Relaxed structures: HfZrW2Mo2

In HfZrW2Mo2, every Zr atom was replaced by Sc, Ti or Nb. Each began in the structure of HfZrW2Mo2, and the atoms and the lattice relaxed within its symmetry.

HfZrW2Mo2 (Imm2), relaxed in LDA (SIESTA):
{"group": "Imm2", "cell": {"a": 5.274, "b": 5.319, "c": 7.489}, "sites": [["Hf", "2b", 0, 0.5, 0.2499], ["Mo", "4c", 0.25, 0, 0.375], ["W", "4d", 0, 0.2499, 0.625], ["Zr", "2a", 0, 0, 0.0001]]}

HfScW2Mo2 (Imm2), relaxed in r2SCAN (VASP):
{"group": "Imm2", "cell": {"a": 5.33, "b": 5.388, "c": 7.581}, "sites": [["Hf", "2b", 0, 0.5, 0.2503], ["Mo", "4c", 0.2494, 0.5, 0.8747], ["Sc", "2a", 0, 0, 0.9999], ["W", "4d", 0, 0.2503, 0.6251]]}

HfScW2Mo2 (Imm2), relaxed in LDA (SIESTA):
{"group": "Imm2", "cell": {"a": 5.256, "b": 5.31, "c": 7.471}, "sites": [["Hf", "2b", 0, 0.5, 0.2501], ["Mo", "4c", 0.2496, 0.5, 0.8748], ["Sc", "2a", 0, 0, 0.0001], ["W", "4d", 0, 0.2502, 0.6251]]}

HfTiW2Mo2 (Imm2), relaxed in r2SCAN (VASP):
{"group": "Imm2", "cell": {"a": 5.27, "b": 5.331, "c": 7.498}, "sites": [["Hf", "2b", 0, 0.5, 0.2502], ["Mo", "4c", 0.2498, 0.5, 0.8749], ["Ti", "2a", 0, 0, 0], ["W", "4d", 0, 0.2502, 0.625]]}

HfTiW2Mo2 (Imm2), relaxed in LDA (SIESTA):
{"group": "Imm2", "cell": {"a": 5.2, "b": 5.263, "c": 7.398}, "sites": [["Hf", "2b", 0, 0.5, 0.2501], ["Mo", "4c", 0.2499, 0.5, 0.8749], ["Ti", "2a", 0, 0, 0.0001], ["W", "4d", 0, 0.2502, 0.625]]}

HfNbW2Mo2 (Imm2), relaxed in PBEsol (VASP):
{"group": "Imm2", "cell": {"a": 5.246, "b": 5.309, "c": 7.466}, "sites": [["Hf", "2b", 0, 0.5, 0.2499], ["Mo", "4c", 0.2498, 0.5, 0.8749], ["Nb", "2a", 0, 0, 0], ["W", "4d", 0, 0.2503, 0.6252]]}

HfNbW2Mo2 (Imm2), relaxed in LDA (SIESTA):
{"group": "Imm2", "cell": {"a": 5.217, "b": 5.275, "c": 7.419}, "sites": [["Hf", "2b", 0, 0.5, 0.2499], ["Mo", "4c", 0.2498, 0.5, 0.8749], ["Nb", "2a", 0, 0, 0], ["W", "4d", 0, 0.2503, 0.6252]]}

HfNbW2Mo2 (Imm2), held on the lattice of HfZrW2Mo2, relaxed in r2SCAN (VASP):
{"group": "Imm2", "cell": {"a": 5.347, "b": 5.391, "c": 7.593}, "sites": [["Hf", "2b", 0, 0.5, 0.2501], ["Mo", "4c", 0.2498, 0.5, 0.8749], ["Nb", "2a", 0, 0, 0.9999], ["W", "4d", 0, 0.2503, 0.6251]]}

HfNbW2Mo2 (Imm2), held on the lattice of HfZrW2Mo2, relaxed in PBEsol (VASP):
{"group": "Imm2", "cell": {"a": 5.306, "b": 5.356, "c": 7.538}, "sites": [["Hf", "2b", 0, 0.5, 0.25], ["Mo", "4c", 0.2498, 0.5, 0.8749], ["Nb", "2a", 0, 0, 0], ["W", "4d", 0, 0.2503, 0.6252]]}

HfNbW2Mo2 (Imm2), held on the lattice of HfZrW2Mo2, relaxed in LDA (SIESTA):
{"group": "Imm2", "cell": {"a": 5.274, "b": 5.319, "c": 7.489}, "sites": [["Hf", "2b", 0, 0.5, 0.2499], ["Mo", "4c", 0.2498, 0.5, 0.8749], ["Nb", "2a", 0, 0, 0.9999], ["W", "4d", 0, 0.2503, 0.6252]]}
